Relaxed structures: Zn3S2Se

In Zn3S2Se, every Zn atom was replaced by Cd or Hg. Each began in the structure of Zn3S2Se, and the atoms and the lattice relaxed within its symmetry.

Cd3S2Se (P-4m2), relaxed in r2SCAN:
{"group": "P-4m2", "cell": {"a": 4.221, "c": 17.846}, "sites": [["Cd", "1a", 0, 0, 0], ["Cd", "1c", 0.5, 0.5, 0.5], ["Cd", "2e", 0, 0, 0.3392], ["Cd", "2f", 0.5, 0.5, 0.178], ["S", "2g", 0, 0.5, 0.2587], ["S", "2g", 0, 0.5, 0.5804], ["Se", "2g", 0, 0.5, 0.911]]}
